Relaxed structures: Ge2H12B2N2

Hydrostatic pressure was applied to Ge2H12B2N2. The atoms and the lattice relaxed at each pressure.

Ge2H12B2N2 (P21/c), relaxed in r2SCAN+rVV10:
{"group": "P2_1/c", "cell": {"a": 4.463, "b": 7.6, "c": 10.844, "beta": 112.96}, "sites": [["B", "4e", 0.4062, 0.5212, 0.8224], ["Ge", "4e", 0.408, 0.7217, 0.951], ["H", "4e", 0.0718, 0.1609, 0.3566], ["H", "4e", 0.1026, 0.7294, 0.4762], ["H", "4e", 0.2218, 0.5663, 0.7109], ["H", "4e", 0.3162, 0.0112, 0.672], ["H", "4e", 0.3181, 0.2392, 0.8015], ["H", "4e", 0.449, 0.1047, 0.0719], ["N", "4e", 0.3065, 0.1624, 0.3636]]}

Ge2H12B2N2 (P21/c), at 1 GPa, relaxed in r2SCAN+rVV10:
{"group": "P2_1/c", "cell": {"a": 4.352, "b": 7.154, "c": 10.985, "beta": 113.01}, "sites": [["B", "4e", 0.3967, 0.5094, 0.8259], ["Ge", "4e", 0.3765, 0.7301, 0.943], ["H", "4e", 0.0684, 0.7178, 0.4709], ["H", "4e", 0.0766, 0.1907, 0.3683], ["H", "4e", 0.2087, 0.546, 0.7134], ["H", "4e", 0.3156, 0.0073, 0.6653], ["H", "4e", 0.3351, 0.2077, 0.8151], ["H", "4e", 0.497, 0.0871, 0.0918], ["N", "4e", 0.3152, 0.1854, 0.3733]]}

Ge2H12B2N2 (P21/c), at 1 GPa, relaxed in rVV10:
{"group": "P2_1/c", "cell": {"a": 4.348, "b": 7.168, "c": 11.143, "beta": 112.07}, "sites": [["B", "4e", 0.3948, 0.5076, 0.8251], ["Ge", "4e", 0.3721, 0.7314, 0.9408], ["H", "4e", 0.0626, 0.7163, 0.4714], ["H", "4e", 0.0785, 0.1929, 0.3723], ["H", "4e", 0.2028, 0.5429, 0.7158], ["H", "4e", 0.3197, 0.0072, 0.6694], ["H", "4e", 0.3395, 0.2043, 0.8191], ["H", "4e", 0.4989, 0.083, 0.0925], ["N", "4e", 0.3177, 0.1866, 0.3755]]}

Ge2H12B2N2 (P21/c), at 2 GPa, relaxed in r2SCAN+rVV10:
{"group": "P2_1/c", "cell": {"a": 4.278, "b": 7.085, "c": 10.789, "beta": 113.25}, "sites": [["B", "4e", 0.2527, 0.5102, 0.8239], ["Ge", "4e", 0.4873, 0.2324, 0.5575], ["H", "4e", 0.0186, 0.009, 0.6643], ["H", "4e", 0.1185, 0.2141, 0.0291], ["H", "4e", 0.21, 0.5474, 0.7087], ["H", "4e", 0.2906, 0.2057, 0.8111], ["H", "4e", 0.3126, 0.5839, 0.4065], ["H", "4e", 0.338, 0.6923, 0.1347], ["N", "4e", 0.4295, 0.1867, 0.3705]]}

Ge2H12B2N2 (P21/c), at 2 GPa, relaxed in rVV10:
{"group": "P2_1/c", "cell": {"a": 4.275, "b": 7.098, "c": 10.981, "beta": 112.5}, "sites": [["B", "4e", 0.3944, 0.5084, 0.8235], ["Ge", "4e", 0.3692, 0.7336, 0.9403], ["H", "4e", 0.0555, 0.7124, 0.471], ["H", "4e", 0.0705, 0.1942, 0.3692], ["H", "4e", 0.2027, 0.5442, 0.7116], ["H", "4e", 0.3131, 0.0084, 0.6682], ["H", "4e", 0.3364, 0.2022, 0.8156], ["H", "4e", 0.4986, 0.0801, 0.0936], ["N", "4e", 0.3142, 0.1878, 0.373]]}

Ge2H12B2N2 (P21/c), at 3 GPa, relaxed in r2SCAN+rVV10:
{"group": "P2_1/c", "cell": {"a": 4.219, "b": 7.023, "c": 10.629, "beta": 113.06}, "sites": [["B", "4e", 0.2512, 0.5105, 0.8227], ["Ge", "4e", 0.4837, 0.2341, 0.558], ["H", "4e", 0.0213, 0.0104, 0.6633], ["H", "4e", 0.1106, 0.2116, 0.029], ["H", "4e", 0.2043, 0.5477, 0.7055], ["H", "4e", 0.2863, 0.2033, 0.8087], ["H", "4e", 0.3133, 0.5811, 0.4047], ["H", "4e", 0.3367, 0.6948, 0.1363], ["N", "4e", 0.4276, 0.1884, 0.3689]]}

Ge2H12B2N2 (P21/c), at 3 GPa, relaxed in rVV10:
{"group": "P2_1/c", "cell": {"a": 4.221, "b": 7.055, "c": 10.816, "beta": 112.86}, "sites": [["B", "4e", 0.3935, 0.5094, 0.8217], ["Ge", "4e", 0.3652, 0.7348, 0.9401], ["H", "4e", 0.0486, 0.7109, 0.4713], ["H", "4e", 0.0651, 0.1955, 0.3662], ["H", "4e", 0.2023, 0.5459, 0.7073], ["H", "4e", 0.3084, 0.0103, 0.6675], ["H", "4e", 0.3351, 0.2014, 0.8118], ["H", "4e", 0.4976, 0.5781, 0.4052], ["N", "4e", 0.3121, 0.1885, 0.3703]]}

Ge2H12B2N2 (P21/c), at 4 GPa, relaxed in r2SCAN+rVV10:
{"group": "P2_1/c", "cell": {"a": 4.169, "b": 6.975, "c": 10.484, "beta": 112.81}, "sites": [["B", "4e", 0.2497, 0.5109, 0.8218], ["Ge", "4e", 0.482, 0.2356, 0.5582], ["H", "4e", 0.0235, 0.011, 0.6619], ["H", "4e", 0.1057, 0.2089, 0.0289], ["H", "4e", 0.1986, 0.5487, 0.703], ["H", "4e", 0.2841, 0.2019, 0.8063], ["H", "4e", 0.3118, 0.5791, 0.4036], ["H", "4e", 0.3347, 0.6955, 0.1382], ["N", "4e", 0.4269, 0.1892, 0.3672]]}

Ge2H12B2N2 (P21/c), at 4 GPa, relaxed in rVV10:
{"group": "P2_1/c", "cell": {"a": 4.174, "b": 7.003, "c": 10.691, "beta": 112.79}, "sites": [["B", "4e", 0.2486, 0.5097, 0.8209], ["Ge", "4e", 0.483, 0.2364, 0.5602], ["H", "4e", 0.0285, 0.0109, 0.6662], ["H", "4e", 0.1012, 0.2081, 0.0287], ["H", "4e", 0.2072, 0.5465, 0.7049], ["H", "4e", 0.2868, 0.1997, 0.8098], ["H", "4e", 0.3117, 0.576, 0.4041], ["H", "4e", 0.3307, 0.6966, 0.1354], ["N", "4e", 0.4281, 0.1895, 0.3689]]}
